Relaxed structures: Y3Ni4Ge4

In Y3Ni4Ge4, every Ge atom was replaced by Si, Sn or Pb. Each began in the structure of Y3Ni4Ge4, and the atoms and the lattice relaxed within its symmetry.

Y3Ni4Ge4 (Immm), relaxed in r2SCAN+rVV10:
{"group": "Immm", "cell": {"a": 4.058, "b": 6.662, "c": 13.417}, "sites": [["Ge", "4h", 0, 0.1934, 0.5], ["Ge", "4i", 0, 0, 0.2176], ["Ni", "8l", 0, 0.3052, 0.3215], ["Y", "2a", 0, 0, 0], ["Y", "4j", 0, 0.5, 0.1293]]}

Y3Ni4Si4 (Immm), relaxed in PBEsol:
{"group": "Immm", "cell": {"a": 3.991, "b": 6.511, "c": 13.138}, "sites": [["Ni", "8l", 0, 0.3045, 0.3224], ["Si", "4h", 0, 0.189, 0.5], ["Si", "4i", 0, 0, 0.2181], ["Y", "2a", 0, 0, 0], ["Y", "4j", 0, 0.5, 0.1285]]}

Y3Ni4Si4 (Immm), relaxed in r2SCAN+rVV10:
{"group": "Immm", "cell": {"a": 4.01, "b": 6.54, "c": 13.22}, "sites": [["Ni", "8l", 0, 0.3045, 0.3218], ["Si", "4h", 0, 0.1875, 0.5], ["Si", "4i", 0, 0, 0.2182], ["Y", "2a", 0, 0, 0], ["Y", "4j", 0, 0.5, 0.1289]]}

Y3Ni4Si4 (Immm), relaxed in HSE06:
{"group": "Immm", "cell": {"a": 4.001, "b": 6.564, "c": 13.272}, "sites": [["Ni", "8l", 0, 0.3036, 0.3203], ["Si", "4h", 0, 0.186, 0.5], ["Si", "4i", 0, 0, 0.2186], ["Y", "2a", 0, 0, 0], ["Y", "4j", 0, 0.5, 0.1293]]}

Y3Ni4Sn4 (Immm), relaxed in PBEsol:
{"group": "Immm", "cell": {"a": 4.317, "b": 6.933, "c": 14.053}, "sites": [["Ni", "8l", 0, 0.3075, 0.3211], ["Sn", "4h", 0, 0.2041, 0.5], ["Sn", "4i", 0, 0, 0.2159], ["Y", "2a", 0, 0, 0], ["Y", "4j", 0, 0.5, 0.1316]]}

Y3Ni4Sn4 (Immm), relaxed in r2SCAN+rVV10:
{"group": "Immm", "cell": {"a": 4.329, "b": 6.981, "c": 14.127}, "sites": [["Ni", "8l", 0, 0.307, 0.3205], ["Sn", "4h", 0, 0.2031, 0.5], ["Sn", "4i", 0, 0, 0.2159], ["Y", "2a", 0, 0, 0], ["Y", "4j", 0, 0.5, 0.1318]]}

Y3Ni4Sn4 (Immm), relaxed in HSE06:
{"group": "Immm", "cell": {"a": 4.326, "b": 7.017, "c": 14.18}, "sites": [["Ni", "8l", 0, 0.3055, 0.319], ["Sn", "4h", 0, 0.2021, 0.5], ["Sn", "4i", 0, 0, 0.2159], ["Y", "2a", 0, 0, 0], ["Y", "4j", 0, 0.5, 0.1321]]}

Y3Ni4Pb4 (Immm), relaxed in PBEsol:
{"group": "Immm", "cell": {"a": 4.396, "b": 7.052, "c": 14.299}, "sites": [["Ni", "8l", 0, 0.3074, 0.3198], ["Pb", "4h", 0, 0.2087, 0.5], ["Pb", "4i", 0, 0, 0.2143], ["Y", "2a", 0, 0, 0], ["Y", "4j", 0, 0.5, 0.1329]]}

Y3Ni4Pb4 (Immm), relaxed in r2SCAN+rVV10:
{"group": "Immm", "cell": {"a": 4.397, "b": 7.103, "c": 14.358}, "sites": [["Ni", "8l", 0, 0.3062, 0.319], ["Pb", "4h", 0, 0.2079, 0.5], ["Pb", "4i", 0, 0, 0.2141], ["Y", "2a", 0, 0, 0], ["Y", "4j", 0, 0.5, 0.133]]}

Y3Ni4Pb4 (Immm), relaxed in HISS:
{"group": "Immm", "cell": {"a": 4.39, "b": 7.096, "c": 14.404}, "sites": [["Ni", "8l", 0, 0.3052, 0.3178], ["Pb", "4h", 0, 0.2061, 0.5], ["Pb", "4i", 0, 0, 0.214], ["Y", "2a", 0, 0, 0], ["Y", "4j", 0, 0.5, 0.1338]]}

Y3Ni4Pb4 (Immm), relaxed in HSE06:
{"group": "Immm", "cell": {"a": 4.402, "b": 7.132, "c": 14.428}, "sites": [["Ni", "8l", 0, 0.3051, 0.3178], ["Pb", "4h", 0, 0.2069, 0.5], ["Pb", "4i", 0, 0, 0.2141], ["Y", "2a", 0, 0, 0], ["Y", "4j", 0, 0.5, 0.1334]]}

Y3Ni4Pb4 (Immm), held on the lattice of Y3Ni4Ge4, relaxed in r2SCAN:
{"group": "Immm", "cell": {"a": 4.071, "b": 6.685, "c": 13.466}, "sites": [["Ni", "8l", 0, 0.3012, 0.3205], ["Pb", "4h", 0, 0.208, 0.5], ["Pb", "4i", 0, 0, 0.2113], ["Y", "2a", 0, 0, 0], ["Y", "4j", 0, 0.5, 0.1313]]}

Y3Ni4Pb4 (Immm), held on the lattice of Y3Ni4Ge4, relaxed in PBEsol:
{"group": "Immm", "cell": {"a": 4.041, "b": 6.635, "c": 13.343}, "sites": [["Ni", "8l", 0, 0.3007, 0.3205], ["Pb", "4h", 0, 0.2083, 0.5], ["Pb", "4i", 0, 0, 0.2109], ["Y", "2a", 0, 0, 0], ["Y", "4j", 0, 0.5, 0.1312]]}

Y3Ni4Pb4 (Immm), held on the lattice of Y3Ni4Ge4, relaxed in r2SCAN+rVV10:
{"group": "Immm", "cell": {"a": 4.058, "b": 6.662, "c": 13.418}, "sites": [["Ni", "8l", 0, 0.3011, 0.3204], ["Pb", "4h", 0, 0.208, 0.5], ["Pb", "4i", 0, 0, 0.2112], ["Y", "2a", 0, 0, 0], ["Y", "4j", 0, 0.5, 0.1313]]}

Y3Ni4Pb4 (Immm), held on the lattice of Y3Ni4Ge4, relaxed in HSE06:
{"group": "Immm", "cell": {"a": 4.059, "b": 6.685, "c": 13.479}, "sites": [["Ni", "8l", 0, 0.3005, 0.3201], ["Pb", "4h", 0, 0.2073, 0.5], ["Pb", "4i", 0, 0, 0.2113], ["Y", "2a", 0, 0, 0], ["Y", "4j", 0, 0.5, 0.1317]]}
